Crystal record: TiW2Cu (P4/mmm)

TiW2Cu was modelled from TiW2Al (P4/mmm; itself made from TiCo2Al by substitution) by replacing Al by Cu.

How was it computed?
The DFT code relaxed the cell in PBEsol, with the DFT code's soft PAW datasets, plane waves to 420 eV, Gaussian smearing of 0.1 eV. A copy was also relaxed with the machine-learned potential MACE-MPA-0.

Computing times, on virtual CPUs of a shared Intel Xeon (Granite Rapids) server
Method | k-points | One run
PBEsol | 11×11×6 | 20 s on 1 CPU
MACE-MPA-0 | n/a | under 1 s on 1 CPU
One run is the wall time to compute the 4-atom cell from scratch, at fixed geometry with those k-points, plus any analysis of its bands, orbitals and charges, which differs between methods.

The plasma energy is the unscreened one, from the bands' slopes on the Fermi surface, which was sampled on a fine grid of its own, and not on the k-mesh. It is not the plasmon's energy, which is shifted by transitions between bands. Among metals that have been measured, Drude fits to optical data mostly come within 10% of such values for simple and noble metals. They are up to about 40% lower for transition metals and their compounds, and lower still for strongly correlated ones. The mean over directions is a root mean square. Spin-orbit coupling can matter with W: in tests on metals with 5d elements, it lowered the plasma energy by 5% typically and 17% at most. The resistivity is only the part that phonons cause in a perfect, ordered crystal, by the Boltzmann equation with harmonic phonons and no thermal expansion. In tests, half of 39 compounds measured 1.2 to 2 times PBEsol's, in part from their defects. A third measured more, carbides often several times as much, and a few somewhat less. Spin-orbit coupling is left out, and can matter with W: in tests with Ta, W, Re, Ir and Pt, leaving it out put the resistivity 4 to 36% low. The mean over directions is the inverse of the mean conductivity, and is near a polycrystal's value.

Where are the atoms?
Tetragonal, P4/mmm (No. 123), with a = 3.201 Å, c = 5.652 Å
Cu 1a (0, 0, 0)
Ti 1b (0, 0, 1/2)
W 2h (1/2, 1/2, 0.237)

What does the calculation predict?
Property | PBEsol | MACE-MPA-0
Formation energy (eV/atom) | 0.267 | 0.276
Volume per atom (Å³) | 14.48 | 15.11
Resistivity from phonons at 300 K (mean over directions), in μΩ cm | 20.1 | n/a
Drude plasma energy (mean over directions), in eV | 5.08 | n/a

It has no band gap in PBEsol, and the states at the Fermi level are mainly W d and Ti d. The force field EAM has no result, as it relaxes the parent to another structure.

What is known of its stability?
At 0 K, PBEsol finds no imaginary vibration in a supercell of 72 atoms, though MACE-MPA-0 finds it unstable, with imaginary vibration in a supercell of 16 atoms (down to 46i cm⁻¹). In PBEsol it is unstable against its elements.